Crystal record: Ba2HfZrN4 (I-4)

This crystal was built from BaZrN2 (I-42d) by replacing 50% of the Zr by Hf in an ordered pattern.

r2SCAN: meta-GGA DFT (our DFT code), gave the structure
HSE06: hybrid DFT (VASP), at the r2SCAN geometry
PBEsol: plane-wave DFT (VASP), relaxed for itself
MACE-MPA-0+D3(BJ): machine-learned potential, relaxed for itself

Computing times, on virtual CPUs of a shared AMD EPYC server
Method | k-points | One run
r2SCAN (our DFT code) | 5×5×5 | 42 s on 1 CPU
PBEsol (VASP) | 5×5×5 | not given
SCAN (GPAW) | 5×5×5 | not given
OFR2 (VASP) | 5×5×5 | not given
RS-DDH (VASP) | 3×3×3 | not given
HSE06 (VASP) | 3×3×3 | not given
MACE-MPA-0+D3(BJ) | n/a | under 1 s on 1 CPU
One run is the wall time to compute the 8-atom cell from scratch, at fixed geometry with those k-points, plus any analysis of its bands, orbitals and charges, which differs between methods. One run of RS-DDH (VASP) leaves out the run for its permittivity.

Property | Method and value
Band gap (eV) | r2SCAN gives 2.65, HSE06 gives 3.14, PBEsol gives 2.19
Formation energy (eV/atom) | r2SCAN gives −1.482, PBEsol gives −1.391, MACE-MPA-0+D3(BJ) gives −1.345
Volume per atom (Å³) | r2SCAN gives 19.29, PBEsol gives 18.73, MACE-MPA-0+D3(BJ) gives 18.90
Mean static permittivity | r2SCAN gives 16.2, PBEsol gives 16.6
Bulk modulus (GPa) | PBEsol gives 87
Harmonic-mean electron mass (m_e) | PBEsol gives 0.372
Harmonic-mean hole mass (m_e) | r2SCAN gives 0.84, PBEsol gives 0.84

In r2SCAN the valence edge is mainly N p.

At 0 K, r2SCAN finds no imaginary vibration at the zone centre, though MACE-MPA-0+D3(BJ) finds it unstable against strain.

The crystal is tetragonal (I-4). Its primitive cell in POSCAR format:
Ba2HfZrN4
1.0
-2.99 2.99 4.3147
2.99 -2.99 4.3147
2.99 2.99 -4.3147
N Hf Zr Ba
4 1 1 2
Direct
0.5305 0.6266 0.408
0.3734 0.7814 0.9039
0.2186 0.1225 0.592
0.8775 0.4695 0.0961
0.25 0.75 0.5
0.5 0.5 0
0.75 0.25 0.5
0 0 0

Ba has 4 N at 2.76 to 2.77 Å; Hf has 4 N at 2.06 Å; Zr has 4 N at 2.08 Å.